Trigonal Na2CaBe2F8 from first principles

This crystal was modelled from K2SrBe2F8 (R-3m) by replacing K by Na, then replacing Sr by Ca.

Method
HSE06: hybrid DFT (VASP), gave the structure
r2SCAN: meta-GGA DFT (VASP), relaxed for itself
PET-MAD-S 1.6: machine-learned potential, relaxed for itself

Computing times, on virtual CPUs of a shared Intel Xeon server
Method | k-points | One run
HSE06 (VASP) | 3×3×3 | 6.7 min on 8 CPUs
r2SCAN (VASP) | 6×6×6 | 3.6 min on 4 CPUs
mBJ (VASP) | 6×6×6 | 6.4 min on 1 CPU
PBE0 (VASP) | 3×3×3 | 5.3 min on 8 CPUs
HSE06+BSE (VASP) | 4×4×4 | 8.5 min on 16 CPUs
PET-MAD-S 1.6 | n/a | under 1 s on 1 CPU
One run is the wall time to compute the 13-atom cell from scratch, at fixed geometry with those k-points, plus any analysis of its bands, orbitals and charges, which differs between methods. Semilocal runs correct the energies, forces and stresses of HSE06 (VASP) for a coarse k-mesh, and a single run's time leaves them out. The time of a method with +BSE in its name includes its semilocal bands and screening, but not the run whose gap it borrows.

A machine-learned potential finds that this structure, once disturbed, distorts and gains at least 8 meV per atom. The HSE06 k-mesh is coarse, which can put its gap about 0.05 eV off.

Structure
The crystal is trigonal (R-3m). Its primitive cell in POSCAR format:
Na2CaBe2F8
1.0
-2.6331 -4.5607 0
-2.6331 4.5607 0
2.6331 1.5202 -6.0651
Be F Na Ca
2 8 2 1
Direct
0.8056 0.4028 0.2083
0.1944 0.5972 0.7917
0.6371 0.3185 0.9556
0.3629 0.6815 0.0444
0.9793 0.7318 0.7111
0.0207 0.2682 0.2889
0.9793 0.2475 0.7111
0.0207 0.7525 0.2889
0.4636 0.7318 0.7111
0.5364 0.2682 0.2889
0.3946 0.1973 0.5918
0.6054 0.8027 0.4082
0 0 0

Properties
Property | Method and value
Band gap (eV) | HSE06 gives 9.36, r2SCAN gives 8.18
Formation energy (eV/atom) | HSE06 gives −3.411, r2SCAN gives −3.550, PET-MAD-S 1.6 gives −3.559
Volume per atom (Å³) | HSE06 gives 11.21, r2SCAN gives 10.83, PET-MAD-S 1.6 gives 10.88
Bulk modulus (GPa) | PET-MAD-S 1.6 gives 62

In HSE06 the gap is indirect; the conduction edge is mainly Na s and F s. Excitons were added by the Bethe-Salpeter equation (HSE06+BSE, in VASP), on PBEsol bands moved rigidly to the gap of HSE06. In tests, such excitons' binding energies lay up to 35% above those of published calculations. The ions are held still. In a polar crystal their screening weakens the real binding, at times severalfold if it is well under 1 eV. The equation's k-mesh and limited bands can put its refractive index 5% off, or 10% near the absorption edge. HSE06's gap is often 1 to 3 eV too narrow in a wide-gap crystal, and about 1 eV in a thin film, which puts the excitons too low by as much, and an index up to 15% too high. In HSE06+BSE, the lowest direct exciton's binding energy is 1.88 eV, the lowest bright exciton's energy is 7.62 eV and the mean refractive index at 589 nm is 1.45. The binding energy counts from the smallest direct gap, and that exciton is bright.

Stability
At 0 K, PET-MAD-S 1.6 finds it unstable, with imaginary vibration at the zone centre (down to 74i cm⁻¹).